Tetragonal ScZrRuAg from first principles

The starting structure is a calculated one from the Alexandria database (agm005193212).

Structure relaxed by r2SCAN in our DFT code. Also run on that structure: the hybrid HSE06 (our DFT code) and the hybrid HSEsol+SOC (our DFT code). Relaxed separately: PBEsol (our DFT code).

Computing times, on virtual CPUs of a shared AMD EPYC server
Method | k-points | One run
r2SCAN (our DFT code) | 11×11×5 | 32 s on 1 CPU
r2SCAN (VASP) | 11×11×5 | not given
PBEsol (our DFT code) | 11×11×5 | 21 s on 1 CPU
r2SCAN+D3(BJ) (our DFT code) | 11×11×5 | 22 s on 1 CPU
HSE06 (our DFT code) | 10×10×5 | 46 s on 4 CPUs
HSEsol+SOC (our DFT code) | 10×10×5 | 1.9 min on 12 CPUs
One run is the wall time to compute the 4-atom cell from scratch, at fixed geometry with those k-points, plus any analysis of its bands, orbitals and charges, which differs between methods.

The Fermi velocity is from interpolated bands, which at times puts it 10 to 20% too low. HSE06 tends to make a metal's bands too wide and its moments too large, so a GGA is often nearer to measurement. HSEsol+SOC tends to make a metal's bands too wide and its moments too large, so a GGA is often nearer to measurement. HSEsol is HSE06's screened hybrid on PBEsol in place of PBE. The density of states is a broadened average over interpolated bands, and can be 20% or more from the value at the Fermi level itself.

The crystal is tetragonal (P4mm). Its primitive cell in extended XYZ format, in Å:
4
Lattice="3.2113 0 0 0 3.2113 0 0 0 7.2013" pbc="T T T"
Sc 0 0 7.168
Zr 0 0 3.184
Ru 1.606 1.606 1.602
Ag 1.606 1.606 5.245

Property | Method and value
Formation energy (eV/atom) | r2SCAN gives −0.440, PBEsol gives −0.412
Volume per atom (Å³) | r2SCAN gives 18.57, PBEsol gives 18.02
Bulk modulus (GPa) | PBEsol gives 122
Density of states at E_F (states/eV per atom) | r2SCAN gives 0.78, HSE06 gives 0.63, PBEsol gives 0.85, HSEsol+SOC gives 0.62
Shear modulus (GPa) | PBEsol gives 40
Debye temperature from elasticity (K) | PBEsol gives 285
Highest phonon at Γ (cm⁻¹) | PBEsol gives 252
Mean Fermi velocity (10⁵ m/s) | r2SCAN gives 3.6, HSE06 gives 4.0, PBEsol gives 3.4, HSEsol+SOC gives 4.0

It has no band gap in r2SCAN. It has none in HSE06 or HSEsol+SOC either.

At 0 K, PBEsol finds no imaginary vibration at the zone centre.